Crystal record: Sc2Ni2Sn (P4/mbm)

The starting structure is Materials Project mp-3363.

VASP relaxed the atoms and the lattice in PBE, with PBE PAW potentials (Sc_sv, Ni_pv, Sn_d), a 520 eV cutoff, Gaussian smearing of 0.1 eV and 4×4×8 k-points along the computed cell's own vectors. The spins are collinear and spin–orbit coupling is left out, so no moment has an orbital part. An atom's moment is the part within a sphere round it, so the atoms' moments needn't add up to the cell's.

Computing times, on virtual CPUs of a shared server
Method | k-points | Work | Runs | Total CPU time
PBE (VASP) | 4×4×8 | 1 cell of 10 atoms, relaxed | 6 | 9.2 h
A total includes any relaxation, mostly from another method's geometry, and further runs for band edges, spin states, other properties or references, whose cells and meshes can differ.

The PBE formation energy is against the pure elements, each relaxed by the same method, and has no fitted corrections. In a test on known compounds, such values lay typically 0.05 eV per atom from measured enthalpies, and over 0.18 in one case of ten. It doesn't show whether the crystal is stable against other compounds.

The crystal is tetragonal, P4/mbm (No. 127), with a = 7.125 Å, c = 3.366 Å. These and the sites are of the conventional cell, and the computed one has 10 atoms.

Element | Site | Position | Spin moment in PBE (μB)
Sc | 4h | 0.3306, 0.1694, 1/2 | 0.00
Ni | 4g | 0.1241, 0.3759, 0 | 0.00
Sn | 2a | 0, 0, 0 | 0.00

Property | Method and value
Net spin moment of the 10-atom cell | PBE gives 0.00 μB
Formation energy | PBE gives −0.610 eV/atom
Volume | PBE gives 17.09 Å³ per atom

In PBE the state given has no atom with a moment of 0.1 μB or more, and no gap or one of under 0.1 eV. Its spins started with sizes of 1.5 μB on Ni. The crystal was first relaxed from a start with parallel spins, and two other patterns of signs were then tried at that geometry. Both ended with much the same moments as the first. An order that wasn't tried may lie lower. The relaxation kept the symmetry of the atoms and their starting spins. Any distortions of under 0.02 Å were then averaged out.

The measured lattice constant a is 7.0928 Å (Crystallography Open Database entry 1539766, 1994), while PBE gives 7.125 Å. The measured lattice constant c is 3.38 Å (Crystallography Open Database entry 1539766, 1994), while PBE gives 3.366 Å.